Computed properties of Sn3PbO6 (R3)

This crystal was modelled from Pb2O3 (R-3) by replacing 75% of the Pb by Sn in an ordered pattern.

PBEsol: plane-wave DFT (our DFT code), gave the structure
HSE06: hybrid DFT (our DFT code), at the PBEsol geometry
SevenNet-0: machine-learned potential, relaxed for itself

Computing times, on virtual CPUs of a shared AMD EPYC server
Method | k-points | One run
PBEsol (our DFT code) | 5×5×5 | 27 s on 1 CPU
r2SCAN (our DFT code) | 5×5×5 | 33 s on 1 CPU
HLE17 (VASP) | 5×5×5 | not given
HSE06 (our DFT code) | 3×3×3 | 52 s on 1 CPU
SevenNet-0 | n/a | under 1 s on 1 CPU
One run is the wall time to compute the 10-atom cell from scratch, at fixed geometry with those k-points, plus any analysis of its bands, orbitals and charges, which differs between methods.

The cell's proportions changed by 25% as it relaxed. Spin-orbit coupling is left out of the properties listed below, though the crystal holds Pb.

Band gap (eV): PBEsol gives 1.55, HSE06 gives 2.31
Formation energy (eV/atom): PBEsol gives −1.269, SevenNet-0 gives −1.256
Volume per atom (Å³): PBEsol gives 17.82, SevenNet-0 gives 19.06
Mean static permittivity: PBEsol gives 10.9
Bulk modulus (GPa): PBEsol gives 27
Harmonic-mean electron mass (m_e): PBEsol gives 2.387

In PBEsol the gap is indirect; the valence edge is mainly Sn s and O p; the conduction edge is mainly O p and Pb s. HLE17 in the program VASP disagrees on the harmonic-mean electron mass, giving 3.358 m_e.

At 0 K, PBEsol finds no imaginary vibration at the zone centre, though SevenNet-0 finds almost no stiffness against one strain.

The crystal is trigonal (R3). Its primitive cell in POSCAR format:
Sn3PbO6
1.0
2.7345 1.5788 6.878
-2.7345 1.5788 6.878
0 -3.1576 6.878
O Sn Pb
6 3 1
Direct
0.4064 0.7188 0.0422
0.608 0.2954 0.9294
0.7188 0.0422 0.4064
0.2954 0.9294 0.608
0.0422 0.4064 0.7188
0.9294 0.608 0.2954
0.8939 0.8939 0.8939
0.106 0.106 0.106
0.6668 0.6668 0.6668
0.3331 0.3331 0.3331

Pb has 6 O at 2.18 Å.